Relaxed structures: PtNi3

In PtNi3, every Ni atom was replaced by Al, Fe, Cu or Pd. Each began in the structure of PtNi3, and the atoms and the lattice relaxed within its symmetry.

PtNi3 (R-3m), spin-polarized, relaxed in SOGGA (VASP):
{"group": "R-3m", "cell": {"a": 2.589, "c": 24.339}, "sites": [["Ni", "3a", 0, 0, 0], ["Ni", "6c", 0, 0, 0.2548], ["Pt", "3b", 0, 0, 0.5]]}

PtAl3 (R-3m), relaxed in SOGGA (VASP):
{"group": "R-3m", "cell": {"a": 2.924, "c": 25.021}, "sites": [["Al", "3a", 0, 0, 0], ["Al", "6c", 0, 0, 0.2452], ["Pt", "3b", 0, 0, 0.5]]}

PtAl3 (R-3m), relaxed in HSE06 (our DFT code):
{"group": "R-3m", "cell": {"a": 2.965, "c": 24.795}, "sites": [["Al", "3a", 0, 0, 0], ["Al", "6c", 0, 0, 0.245], ["Pt", "3b", 0, 0, 0.5]]}

PtAl3 (R-3m), relaxed in HSE12s (our DFT code):
{"group": "R-3m", "cell": {"a": 2.96, "c": 24.777}, "sites": [["Al", "3a", 0, 0, 0], ["Al", "6c", 0, 0, 0.2449], ["Pt", "3b", 0, 0, 0.5]]}

PtFe3 (R-3m), spin-polarized, unstable to distortion according to a learned potential, relaxed in r2SCAN (our DFT code):
{"group": "R-3m", "cell": {"a": 2.715, "c": 24.731}, "sites": [["Fe", "3a", 0, 0, 0], ["Fe", "6c", 0, 0, 0.2545], ["Pt", "3b", 0, 0, 0.5]]}

PtFe3 (R-3m), spin-polarized, unstable to distortion according to a learned potential, relaxed in SOGGA (VASP):
{"group": "R-3m", "cell": {"a": 2.668, "c": 24.34}, "sites": [["Fe", "3a", 0, 0, 0], ["Fe", "6c", 0, 0, 0.2551], ["Pt", "3b", 0, 0, 0.5]]}

PtFe3 (R-3m), spin-polarized, unstable to distortion according to a learned potential, relaxed in HSE06 (our DFT code):
{"group": "R-3m", "cell": {"a": 2.764, "c": 24.504}, "sites": [["Fe", "3a", 0, 0, 0], ["Fe", "6c", 0, 0, 0.2543], ["Pt", "3b", 0, 0, 0.5]]}

PtFe3 (R-3m), spin-polarized, unstable to distortion according to a learned potential, relaxed in HSE12s (our DFT code):
{"group": "R-3m", "cell": {"a": 2.751, "c": 25.482}, "sites": [["Fe", "3a", 0, 0, 0], ["Fe", "6c", 0, 0, 0.2514], ["Pt", "3b", 0, 0, 0.5]]}

PtCu3 (R-3m), relaxed in r2SCAN (our DFT code):
{"group": "R-3m", "cell": {"a": 2.657, "c": 24.935}, "sites": [["Cu", "3a", 0, 0, 0], ["Cu", "6c", 0, 0, 0.254], ["Pt", "3b", 0, 0, 0.5]]}

PtCu3 (R-3m), relaxed in SOGGA (VASP):
{"group": "R-3m", "cell": {"a": 2.633, "c": 24.808}, "sites": [["Cu", "3a", 0, 0, 0], ["Cu", "6c", 0, 0, 0.2537], ["Pt", "3b", 0, 0, 0.5]]}

PtCu3 (R-3m), relaxed in HSE06 (our DFT code):
{"group": "R-3m", "cell": {"a": 2.661, "c": 25.461}, "sites": [["Cu", "3a", 0, 0, 0], ["Cu", "6c", 0, 0, 0.2532], ["Pt", "3b", 0, 0, 0.5]]}

PtCu3 (R-3m), relaxed in HSE12s (our DFT code):
{"group": "R-3m", "cell": {"a": 2.663, "c": 25.572}, "sites": [["Cu", "3a", 0, 0, 0], ["Cu", "6c", 0, 0, 0.2529], ["Pt", "3b", 0, 0, 0.5]]}

PtPd3 (R-3m), relaxed in r2SCAN (our DFT code):
{"group": "R-3m", "cell": {"a": 2.761, "c": 27.248}, "sites": [["Pd", "3a", 0, 0, 0], ["Pd", "6c", 0, 0, 0.2506], ["Pt", "3b", 0, 0, 0.5]]}

PtPd3 (R-3m), relaxed in SOGGA (VASP):
{"group": "R-3m", "cell": {"a": 2.732, "c": 26.833}, "sites": [["Pd", "3a", 0, 0, 0], ["Pd", "6c", 0, 0, 0.2505], ["Pt", "3b", 0, 0, 0.5]]}

PtPd3 (R-3m), relaxed in HSE06 (our DFT code):
{"group": "R-3m", "cell": {"a": 2.754, "c": 27.253}, "sites": [["Pd", "3a", 0, 0, 0], ["Pd", "6c", 0, 0, 0.2504], ["Pt", "3b", 0, 0, 0.5]]}

PtPd3 (R-3m), relaxed in HSE12s (our DFT code):
{"group": "R-3m", "cell": {"a": 2.749, "c": 27.258}, "sites": [["Pd", "3a", 0, 0, 0], ["Pd", "6c", 0, 0, 0.2503], ["Pt", "3b", 0, 0, 0.5]]}

PtCu3 (R-3m), held on the lattice of PtNi3, relaxed in r2SCAN (our DFT code):
{"group": "R-3m", "cell": {"a": 2.613, "c": 24.662}, "sites": [["Cu", "3a", 0, 0, 0], ["Cu", "6c", 0, 0, 0.2543], ["Pt", "3b", 0, 0, 0.5]]}

PtCu3 (R-3m), held on the lattice of PtNi3, relaxed in PBEsol (our DFT code):
{"group": "R-3m", "cell": {"a": 2.599, "c": 24.4}, "sites": [["Cu", "3a", 0, 0, 0], ["Cu", "6c", 0, 0, 0.2542], ["Pt", "3b", 0, 0, 0.5]]}

PtCu3 (R-3m), held on the lattice of PtNi3, relaxed in SOGGA (VASP):
{"group": "R-3m", "cell": {"a": 2.589, "c": 24.338}, "sites": [["Cu", "3a", 0, 0, 0], ["Cu", "6c", 0, 0, 0.2541], ["Pt", "3b", 0, 0, 0.5]]}

PtCu3 (R-3m), held on the lattice of PtNi3, relaxed in HSE06 (our DFT code):
{"group": "R-3m", "cell": {"a": 2.627, "c": 25.306}, "sites": [["Cu", "3a", 0, 0, 0], ["Cu", "6c", 0, 0, 0.2536], ["Pt", "3b", 0, 0, 0.5]]}

PtCu3 (R-3m), held on the lattice of PtNi3, relaxed in HSE12s (our DFT code):
{"group": "R-3m", "cell": {"a": 2.662, "c": 25.765}, "sites": [["Cu", "3a", 0, 0, 0], ["Cu", "6c", 0, 0, 0.2528], ["Pt", "3b", 0, 0, 0.5]]}
